Sr5Mn2BiO10 (I4/mmm)

The starting structure is that of Sr5Ni2BiO10 (I4/mmm), with Ni replaced by Mn.

VASP relaxed the atoms and the lattice in PBE+U, with PBE PAW potentials (O, Mn_pv, Sr_sv, Bi), a 520 eV cutoff, Gaussian smearing of 0.05 eV, U = 3.9 eV on Mn d and 4×4×4 k-points along the computed cell's own vectors. r2SCAN was run once at that geometry, with no U, from the same starting spins. The spins are collinear and spin–orbit coupling is left out, so no moment has an orbital part. An atom's moment is the part within a sphere round it, so the atoms' moments needn't add up to the cell's. In a test, such moments on V to Ni lay typically 0.2 to 0.4 μB from measured ordered moments. In a test, a search of spin orders like the one below ended with antiparallel spins for three in four known antiferromagnets, and with parallel ones for seven in eight ferromagnets.

Computing times, on virtual CPUs of a shared Intel Xeon server
Method | k-points | Work | Runs | Total CPU time
PBE+U (VASP) | 4×4×4 | 1 cell of 18 atoms, relaxed | 4 | 71 min
r2SCAN (VASP) | 4×4×4 | 1 cell of 18 atoms, fixed geometry | 1 | 27 min
A total includes any relaxation, mostly from another method's geometry, and further runs for band edges, spin states, other properties or references, whose cells and meshes can differ.

A machine-learned potential finds that the relaxed structure, once disturbed, distorts and gains about 38 meV per atom or more. In a metal, r2SCAN tends to overstate moments. The PBE+U formation energy is against the pure elements, each relaxed by the same method but with no U on Mn. It includes the fitted corrections of Wang et al. (2021) that the Materials Project uses: −0.687 eV for each O and −1.668 eV for each Mn. In a test on known compounds, such values lay typically 0.05 eV per atom from measured enthalpies, and over 0.18 in one case of ten. It doesn't show whether the crystal is stable against other compounds.

The crystal is tetragonal, I4/mmm (No. 139), with a = 5.452 Å, c = 17.710 Å. These and the sites are of the conventional cell, and the computed one has 18 atoms.

Element | Site | Position | Spin moment in PBE+U (μB) | Spin moment in r2SCAN (μB)
O | 8f | 1/4, 1/4, 1/4 | −0.02 | 0.04
O | 4e | 0, 0, 0.1360 | −0.07 | −0.02
O | 4e | 0, 0, 0.3711 | −0.05 | −0.03
O | 4c | 0, 1/2, 0 | 0.00 | 0.00
Mn | 4e | 0, 0, 0.2474 | 3.56 | 3.34
Sr | 2a | 0, 0, 0 | 0.00 | 0.00
Sr | 8g | 0, 1/2, 0.1494 | 0.00 | 0.00
Bi | 2b | 0, 0, 1/2 | 0.00 | 0.01

Property | Method and value
Net spin moment of the 18-atom cell | PBE+U gives 7.00 μB, r2SCAN gives 7.00 μB
Formation energy | PBE+U gives −2.607 eV/atom
Volume | PBE+U gives 14.62 Å³ per atom

In PBE+U the state given has parallel spins, and no gap or one of under 0.1 eV. Its spins started with sizes of 5 μB on Mn. The crystal was first relaxed from a start with parallel spins, and one other pattern of signs was then tried at that geometry. The first state is the one given. The other had antiparallel spins that cancel, and lay 276 meV per atom of Mn above it. An order that wasn't tried may lie lower. The relaxation kept the symmetry of the atoms and their starting spins. Any distortions of under 0.02 Å were then averaged out.